Relaxed structures: Hf3ZrNb2N6

One point defect at a time was put into Hf3ZrNb2N6: N vacancy (next to 3 Hf and 3 Nb); Hf vacancy (site 2 of 2); Nb-on-Hf antisite (site 2 of 2). The perfect cell has 48 atoms. Its lattice was held, and the atoms relaxed.

Hf3ZrNb2N6 (P-6m2), relaxed in PBEsol:
{"group": "P-6m2", "cell": {"a": 3.068, "c": 16.369}, "sites": [["Hf", "1a", 0, 0, 0], ["Hf", "2h", "1/3", "2/3", 0.1653], ["N", "2i", "2/3", "1/3", 0.0828], ["N", "2i", "2/3", "1/3", 0.2514], ["N", "2i", "2/3", "1/3", 0.4126], ["Nb", "2g", 0, 0, 0.3328], ["Zr", "1d", "1/3", "2/3", 0.5]]}

Hf3ZrNb2N6 (P-6m2), relaxed in r2SCAN+SOC:
{"group": "P-6m2", "cell": {"a": 3.084, "c": 16.509}, "sites": [["Hf", "1a", 0, 0, 0], ["Hf", "2h", "1/3", "2/3", 0.1648], ["N", "2i", "2/3", "1/3", 0.0824], ["N", "2i", "2/3", "1/3", 0.2505], ["N", "2i", "2/3", "1/3", 0.4122], ["Nb", "2g", 0, 0, 0.3323], ["Zr", "1d", "1/3", "2/3", 0.5]]}

A neutral N vacancy (next to 3 Hf and 3 Nb) in Hf3ZrNb2N6 (P-6m2), 48-atom cell, relaxed in r2SCAN:
{"group": "P3m1", "cell": {"a": 6.169, "c": 16.516}, "sites": [["Hf", "1b", "1/3", "2/3", 0.168], ["Hf", "1b", "1/3", "2/3", 0.8361], ["Hf", "1c", "2/3", "1/3", 0.999], ["Hf", "3d", 0.1665, 0.3329, 0.0009], ["Hf", "3d", 0.333, 0.1665, 0.8355], ["Hf", "3d", 0.3375, 0.1688, 0.1669], ["N", "1a", 0, 0, 0.0857], ["N", "1a", 0, 0, 0.408], ["N", "1a", 0, 0, 0.5866], ["N", "1a", 0, 0, 0.7492], ["N", "1a", 0, 0, 0.918], ["N", "3d", 0.0008, 0.5004, 0.9178], ["N", "3d", 0.0015, 0.5008, 0.0838], ["N", "3d", 0.5001, 0.0001, 0.749], ["N", "3d", 0.5001, 0.0003, 0.5867], ["N", "3d", 0.5008, 0.0015, 0.2518], ["N", "3d", 0.501, 0.002, 0.4124], ["Nb", "1c", "2/3", "1/3", 0.3321], ["Nb", "1c", "2/3", "1/3", 0.6668], ["Nb", "3d", 0.1669, 0.3338, 0.667], ["Nb", "3d", 0.1689, 0.3379, 0.3304], ["Zr", "1b", "1/3", "2/3", 0.4985], ["Zr", "3d", 0.3328, 0.1664, 0.498]]}

A neutral N vacancy (next to 3 Hf and 3 Nb) in Hf3ZrNb2N6 (P-6m2), 48-atom cell, relaxed in PBEsol:
{"group": "P3m1", "cell": {"a": 6.137, "c": 16.369}, "sites": [["Hf", "1a", 0, 0, 0.9992], ["Hf", "1c", "2/3", "1/3", 0.1682], ["Hf", "1c", "2/3", "1/3", 0.8355], ["Hf", "3d", 0.0004, 0.5002, 0.0011], ["Hf", "3d", 0.1648, 0.3296, 0.1671], ["Hf", "3d", 0.1669, 0.3339, 0.8349], ["N", "1b", "1/3", "2/3", 0.0862], ["N", "1b", "1/3", "2/3", 0.4082], ["N", "1b", "1/3", "2/3", 0.5864], ["N", "1b", "1/3", "2/3", 0.7482], ["N", "1b", "1/3", "2/3", 0.9176], ["N", "3d", 0.3313, 0.1656, 0.4128], ["N", "3d", 0.3322, 0.1661, 0.2525], ["N", "3d", 0.333, 0.1665, 0.5865], ["N", "3d", 0.3332, 0.1666, 0.748], ["N", "3d", 0.3339, 0.1669, 0.0841], ["N", "3d", 0.3341, 0.167, 0.9174], ["Nb", "1a", 0, 0, 0.3323], ["Nb", "1a", 0, 0, 0.6663], ["Nb", "3d", 0.5002, 0.0004, 0.6665], ["Nb", "3d", 0.5024, 0.0048, 0.3315], ["Zr", "1c", "2/3", "1/3", 0.4986], ["Zr", "3d", 0.167, 0.3341, 0.498]]}

A neutral N vacancy (next to 3 Hf and 3 Nb) in Hf3ZrNb2N6 (P-6m2), 48-atom cell, relaxed in r2SCAN+SOC:
{"group": "P3m1", "cell": {"a": 6.168, "c": 16.509}, "sites": [["Hf", "1b", "1/3", "2/3", 0.1679], ["Hf", "1b", "1/3", "2/3", 0.8362], ["Hf", "1c", "2/3", "1/3", 0.9991], ["Hf", "3d", 0.1664, 0.3329, 0.0009], ["Hf", "3d", 0.333, 0.1665, 0.8356], ["Hf", "3d", 0.3375, 0.1687, 0.1669], ["N", "1a", 0, 0, 0.0857], ["N", "1a", 0, 0, 0.408], ["N", "1a", 0, 0, 0.5866], ["N", "1a", 0, 0, 0.7493], ["N", "1a", 0, 0, 0.918], ["N", "3d", 0.0008, 0.5004, 0.9178], ["N", "3d", 0.0016, 0.5008, 0.0838], ["N", "3d", 0.5001, 0.0001, 0.7491], ["N", "3d", 0.5001, 0.0003, 0.5868], ["N", "3d", 0.5008, 0.0015, 0.2517], ["N", "3d", 0.501, 0.002, 0.4123], ["Nb", "1c", "2/3", "1/3", 0.332], ["Nb", "1c", "2/3", "1/3", 0.6668], ["Nb", "3d", 0.1669, 0.3338, 0.667], ["Nb", "3d", 0.1689, 0.3378, 0.3304], ["Zr", "1b", "1/3", "2/3", 0.4985], ["Zr", "3d", 0.3327, 0.1664, 0.498]]}

A neutral Hf vacancy (site 2 of 2) in Hf3ZrNb2N6 (P-6m2), 48-atom cell, relaxed in r2SCAN:
{"group": "P-6m2", "cell": {"a": 6.169, "c": 16.516}, "sites": [["Hf", "2i", "2/3", "1/3", 0.1679], ["Hf", "3j", 0.5051, 0.0102, 0], ["Hf", "6n", 0.1634, 0.3269, 0.1617], ["N", "2h", "1/3", "2/3", 0.0816], ["N", "2h", "1/3", "2/3", 0.2496], ["N", "2h", "1/3", "2/3", 0.4113], ["N", "6n", 0.331, 0.1655, 0.2509], ["N", "6n", 0.3337, 0.1669, 0.4117], ["N", "6n", 0.3459, 0.173, 0.0858], ["Nb", "2g", 0, 0, 0.3318], ["Nb", "6n", 0.0014, 0.5007, 0.3314], ["Zr", "1f", "2/3", "1/3", 0.5], ["Zr", "3k", 0.1667, 0.3334, 0.5]]}

A neutral Hf vacancy (site 2 of 2) in Hf3ZrNb2N6 (P-6m2), 48-atom cell, relaxed in PBEsol:
{"group": "P-6m2", "cell": {"a": 6.137, "c": 16.369}, "sites": [["Hf", "2i", "2/3", "1/3", 0.1681], ["Hf", "3j", 0.5045, 0.009, 0], ["Hf", "6n", 0.1643, 0.3285, 0.1621], ["N", "2h", "1/3", "2/3", 0.0819], ["N", "2h", "1/3", "2/3", 0.2505], ["N", "2h", "1/3", "2/3", 0.4117], ["N", "6n", 0.3307, 0.1654, 0.2517], ["N", "6n", 0.3337, 0.1669, 0.4121], ["N", "6n", 0.3443, 0.1721, 0.0857], ["Nb", "2g", 0, 0, 0.3321], ["Nb", "6n", 0.0012, 0.5006, 0.3318], ["Zr", "1f", "2/3", "1/3", 0.5], ["Zr", "3k", 0.1667, 0.3335, 0.5]]}

A neutral Hf vacancy (site 2 of 2) in Hf3ZrNb2N6 (P-6m2), 48-atom cell, relaxed in r2SCAN+SOC:
{"group": "P-6m2", "cell": {"a": 6.168, "c": 16.509}, "sites": [["Hf", "2i", "2/3", "1/3", 0.1679], ["Hf", "3j", 0.5051, 0.0102, 0], ["Hf", "6n", 0.1634, 0.3268, 0.1616], ["N", "2h", "1/3", "2/3", 0.0816], ["N", "2h", "1/3", "2/3", 0.2495], ["N", "2h", "1/3", "2/3", 0.4113], ["N", "6n", 0.331, 0.1655, 0.2508], ["N", "6n", 0.3338, 0.1669, 0.4117], ["N", "6n", 0.3459, 0.173, 0.0858], ["Nb", "2g", 0, 0, 0.3317], ["Nb", "6n", 0.0014, 0.5007, 0.3313], ["Zr", "1f", "2/3", "1/3", 0.5], ["Zr", "3k", 0.1667, 0.3333, 0.5]]}

A neutral Nb-on-Hf antisite (site 2 of 2) in Hf3ZrNb2N6 (P-6m2), 48-atom cell, relaxed in r2SCAN:
{"group": "P-6m2", "cell": {"a": 6.169, "c": 16.516}, "sites": [["Hf", "2i", "2/3", "1/3", 0.1651], ["Hf", "3j", 0.0006, 0.5003, 0], ["Hf", "6n", 0.1665, 0.333, 0.165], ["N", "2h", "1/3", "2/3", 0.0825], ["N", "2h", "1/3", "2/3", 0.2507], ["N", "2h", "1/3", "2/3", 0.4122], ["N", "6n", 0.3318, 0.1659, 0.0824], ["N", "6n", 0.3333, 0.1667, 0.4122], ["N", "6n", 0.3342, 0.1671, 0.2507], ["Nb", "1a", 0, 0, 0], ["Nb", "2g", 0, 0, 0.3323], ["Nb", "6n", 0.5, 0, 0.3324], ["Zr", "1f", "2/3", "1/3", 0.5], ["Zr", "3k", 0.1664, 0.3328, 0.5]]}

A neutral Nb-on-Hf antisite (site 2 of 2) in Hf3ZrNb2N6 (P-6m2), 48-atom cell, relaxed in PBEsol:
{"group": "P-6m2", "cell": {"a": 6.137, "c": 16.369}, "sites": [["Hf", "2i", "2/3", "1/3", 0.1654], ["Hf", "3j", 0.0007, 0.5003, 0], ["Hf", "6n", 0.1665, 0.333, 0.1656], ["N", "2h", "1/3", "2/3", 0.0829], ["N", "2h", "1/3", "2/3", 0.2515], ["N", "2h", "1/3", "2/3", 0.4125], ["N", "6n", 0.3309, 0.1655, 0.0826], ["N", "6n", 0.3332, 0.1666, 0.4126], ["N", "6n", 0.3343, 0.1671, 0.2515], ["Nb", "1a", 0, 0, 0], ["Nb", "2g", 0, 0, 0.3327], ["Nb", "6n", 0.5, 0.0001, 0.3328], ["Zr", "1f", "2/3", "1/3", 0.5], ["Zr", "3k", 0.1665, 0.333, 0.5]]}

A neutral Nb-on-Hf antisite (site 2 of 2) in Hf3ZrNb2N6 (P-6m2), 48-atom cell, relaxed in r2SCAN+SOC:
{"group": "P-6m2", "cell": {"a": 6.168, "c": 16.509}, "sites": [["Hf", "2h", "1/3", "2/3", 0.165], ["Hf", "3j", 0.1664, 0.3327, 0], ["Hf", "6n", 0.3337, 0.1668, 0.165], ["N", "2g", 0, 0, 0.0825], ["N", "2g", 0, 0, 0.2505], ["N", "2g", 0, 0, 0.4121], ["N", "6n", 0, 0.5, 0.4122], ["N", "6n", 0.0008, 0.5004, 0.2506], ["N", "6n", 0.5007, 0.0014, 0.0824], ["Nb", "1e", "2/3", "1/3", 0], ["Nb", "2i", "2/3", "1/3", 0.3322], ["Nb", "6n", 0.1667, 0.3334, 0.3323], ["Zr", "1d", "1/3", "2/3", 0.5], ["Zr", "3k", 0.3338, 0.1669, 0.5]]}
